Computed properties of Ti3Co7 (C2/m)

Ti3Co7 was built from Ti3Al7 (C2/m) by replacing Al by Co.

We optimised the atoms and lattice with plane-wave PBEsol in VASP, keeping the symmetry. We then ran r2SCAN (GPAW) on the result. For comparison we relaxed it with the machine-learned potential MACE-MPA-0.

Computing times, on virtual CPUs of a shared Intel Xeon server
Method | k-points | One run
PBEsol (VASP) | 9×6×9 | not given
r2SCAN (GPAW) | 9×6×9 | 10 min on 8 CPUs
MACE-MPA-0 | n/a | under 1 s on 1 CPU
One run is the wall time to compute the 10-atom cell from scratch, at fixed geometry with those k-points, plus any analysis of its bands, orbitals and charges, which differs between methods.

The properties listed below are for a state with no moment on Co. The density of states is a broadened average over interpolated bands, and can be 20% or more from the value at the Fermi level itself.

Formation energy (eV/atom): PBEsol gives −0.303, MACE-MPA-0 gives −0.271
Volume per atom (Å³): PBEsol gives 11.27, MACE-MPA-0 gives 11.99
Bulk modulus (GPa): MACE-MPA-0 gives 187
Density of states at E_F (states/eV per atom): PBEsol gives 1.10, r2SCAN gives 0.84

It has no band gap in PBEsol, and the states at the Fermi level are mainly Co d.

At 0 K, MACE-MPA-0 finds no imaginary vibration in a supercell of 80 atoms.

Monoclinic, C2/m (No. 12), with a = 12.981 Å, b = 3.574 Å, c = 4.992 Å, β = 103.3°
Co 2c (0, 0, 1/2), 4i (0.2024, 0, 0.105), 4i (0.5986, 0, 0.304), 4i (0.3988, 0, 0.190)
Ti 2a (0, 0, 0), 4i (0.1879, 0, 0.611)